Cubic Co4HfV3 from first principles

This crystal was derived from CoSi (Pm-3m) by replacing Si by V, then replacing 25% of the V by Hf in an ordered pattern.

Our DFT code relaxed the cell in r2SCAN, with our DFT code's soft PAW datasets, plane waves to 500 eV, Gaussian smearing of 0.1 eV. A copy was also relaxed with the hybrid HSE06 (our DFT code) and PBEsol (our DFT code).

Computing times, on virtual CPUs of a shared AMD EPYC server
Method | k-points | One run
r2SCAN (our DFT code) | 9×9×9 | 84 s on 1 CPU
PBEsol (our DFT code) | 9×9×9 | 54 s on 1 CPU
TPSS (VASP) | 9×9×9 | not given
r2SCAN-L (VASP) | 9×9×9 | not given
HSE06 (our DFT code) | 7×7×7 | 68 s on 12 CPUs
PBEsol+DMFT (w2dynamics) | 12×12×12 | not given
One run is the wall time to compute the 8-atom cell from scratch, at fixed geometry with those k-points, plus any analysis of its bands, orbitals and charges, which differs between methods. DMFT's k-points and times are for primitive cells, which can have fewer atoms, and one run covers its bands and all the iterations of its loop.

r2SCAN tends to overstate a metal's moments. HSE06 tends to make a metal's bands too wide and its moments too large, so a GGA is often nearer to measurement. The density of states is a broadened average over interpolated bands, and can be 20% or more from the value at the Fermi level itself. Bulk Co4HfV3 was computed with parallel spins. At its relaxed geometry under PBEsol, one antiparallel start ends about 25 meV per magnetic atom higher, and no other order was tried. That test may not hold for r2SCAN, which finds much larger moments.

The crystal is cubic (Im-3m). Its primitive cell in fractional coordinates:
a, b, c = 5.135, 5.135, 5.135 Å; α, β, γ = 70.53°, 70.53°, 109.47°
Hf 0.5 0 0
V 0.5 0.5 0.5
V 0 0 0.5
V 0 0.5 0
Co 0 0 0
Co 0 0.5 0.5
Co 0.5 0 0.5
Co 0.5 0.5 0

Property | r2SCAN | HSE06 | PBEsol
Formation energy (eV/atom) | −0.168 | −0.322 | −0.085
Spin moment per atom (μB) | 0.91 | 0.93 | 0.84
Volume per atom (Å³) | 13.03 | 13.43 | 12.58
Bulk modulus (GPa) | n/a | 159 | 205
Density of states within 0.4 eV of E_F (states/eV per atom) | 0.72 | 0.31 | 1.17
Shear modulus (GPa) | n/a | 99 | 65

It has no band gap in r2SCAN, and the states at the Fermi level are mainly V d and Co d. It has none in HSE06 either. RPA@PBEsol in the program VASP has no result, as its orbitals don't keep the cell's spin state. Dynamical mean-field theory (PBEsol+DMFT in w2dynamics; U = 7.3 eV and J = 0.88 eV on Co d; U = 4.9 eV and J = 0.64 eV on V d) describes the paramagnet at 600 K. Such results depend on U and J. The paramagnet is a metal whose quasiparticles are damped, so its mass enhancement is rough. It has a mass enhancement of 2.3 and unscreened d moments of up to 0.8 μB.

At 0 K, r2SCAN finds no imaginary vibration at the zone centre. Its r2SCAN energy of mixing from CoV and CoHf in the Pm-3m structure is +67 meV/atom.